Relaxed structures: Ta2C

Hydrostatic pressure was applied to Ta2C. The atoms and the lattice relaxed at each pressure.

Ta2C (P-3m1), at 3 GPa, relaxed in PBE (Quantum ESPRESSO):
{"group": "P-3m1", "cell": {"a": 3.109, "c": 4.942}, "sites": [["C", "1a", 0, 0, 0], ["Ta", "2d", "1/3", "2/3", 0.2535]]}

Ta2C (P-3m1), at 3 GPa, relaxed in r2SCAN (our DFT code):
{"group": "P-3m1", "cell": {"a": 3.099, "c": 4.927}, "sites": [["C", "1a", 0, 0, 0], ["Ta", "2d", "1/3", "2/3", 0.2539]]}

Ta2C (P-3m1), at 6 GPa, relaxed in PBE (Quantum ESPRESSO):
{"group": "P-3m1", "cell": {"a": 3.097, "c": 4.925}, "sites": [["C", "1a", 0, 0, 0], ["Ta", "2d", "1/3", "2/3", 0.254]]}

Ta2C (P-3m1), at 6 GPa, relaxed in r2SCAN (our DFT code):
{"group": "P-3m1", "cell": {"a": 3.088, "c": 4.91}, "sites": [["C", "1a", 0, 0, 0], ["Ta", "2d", "1/3", "2/3", 0.2544]]}

Ta2C (P-3m1), at 9 GPa, relaxed in PBE (Quantum ESPRESSO):
{"group": "P-3m1", "cell": {"a": 3.087, "c": 4.908}, "sites": [["C", "1a", 0, 0, 0], ["Ta", "2d", "1/3", "2/3", 0.2545]]}

Ta2C (P-3m1), at 9 GPa, relaxed in r2SCAN (our DFT code):
{"group": "P-3m1", "cell": {"a": 3.078, "c": 4.894}, "sites": [["C", "1a", 0, 0, 0], ["Ta", "2d", "1/3", "2/3", 0.2548]]}
